Relaxed structures: In4Te3

One point defect at a time was put into In4Te3: Te vacancy (site 2 of 2); In-on-Te antisite (site 2 of 2); N interstitial. The perfect cell has 28 atoms. Its lattice was held, and the atoms relaxed.

In4Te3 (R-3m), relaxed in PBEsol:
{"group": "R-3m", "cell": {"a": 4.305, "c": 38.554}, "sites": [["In", "6c", 0, 0, 0.142], ["In", "6c", 0, 0, 0.2864], ["Te", "3a", 0, 0, 0], ["Te", "6c", 0, 0, 0.43]]}

A neutral Te vacancy (site 2 of 2) in In4Te3 (R-3m), 28-atom cell, relaxed in PBEsol:
{"group": "R3m", "cell": {"a": 8.611, "c": 38.554}, "sites": [["In", "3a", 0, 0, 0.1408], ["In", "3a", 0, 0, 0.2889], ["In", "3a", 0, 0, 0.7143], ["In", "3a", 0, 0, 0.8595], ["In", "9b", 0.0047, 0.5023, 0.1427], ["In", "9b", 0.0106, 0.5053, 0.8595], ["In", "9b", 0.0187, 0.5093, 0.7113], ["In", "9b", 0.0642, 0.5321, 0.2798], ["Te", "3a", 0, 0, 0.4318], ["Te", "3a", 0, 0, 0.9957], ["Te", "9b", 0.0031, 0.5015, 0.0033], ["Te", "9b", 0.1674, 0.3348, 0.9055], ["Te", "9b", 0.1686, 0.3372, 0.7642]]}

A neutral In-on-Te antisite (site 2 of 2) in In4Te3 (R-3m), 28-atom cell, relaxed in PBEsol:
{"group": "R3m", "cell": {"a": 8.611, "c": 38.554}, "sites": [["In", "3a", 0, 0, 0.1419], ["In", "3a", 0, 0, 0.2864], ["In", "3a", 0, 0, 0.5721], ["In", "3a", 0, 0, 0.7133], ["In", "3a", 0, 0, 0.8582], ["In", "9b", 0.0018, 0.5009, 0.7139], ["In", "9b", 0.0035, 0.5018, 0.858], ["In", "9b", 0.0121, 0.506, 0.286], ["In", "9b", 0.168, 0.3361, 0.4754], ["Te", "3a", 0, 0, 0.4309], ["Te", "3a", 0, 0, 0.9951], ["Te", "9b", 0.0031, 0.5016, 0.001], ["Te", "9b", 0.1675, 0.335, 0.7635], ["Te", "9b", 0.1678, 0.3355, 0.903]]}

A neutral N interstitial in In4Te3 (R-3m), 28-atom cell, relaxed in PBEsol:
{"group": "R3m", "cell": {"a": 8.611, "c": 38.554}, "sites": [["In", "3a", 0, 0, 0.2019], ["In", "3a", 0, 0, 0.3517], ["In", "3a", 0, 0, 0.6153], ["In", "3a", 0, 0, 0.7787], ["In", "9b", 0.0023, 0.5011, 0.2085], ["In", "9b", 0.0099, 0.5049, 0.7807], ["In", "9b", 0.0236, 0.5118, 0.6419], ["In", "9b", 0.0468, 0.5234, 0.3513], ["N", "3a", 0, 0, 0.6696], ["Te", "3a", 0, 0, 0.0679], ["Te", "3a", 0, 0, 0.4941], ["Te", "3a", 0, 0, 0.9248], ["Te", "9b", 0.007, 0.5035, 0.494], ["Te", "9b", 0.0121, 0.5061, 0.0679], ["Te", "9b", 0.0227, 0.5114, 0.9239]]}
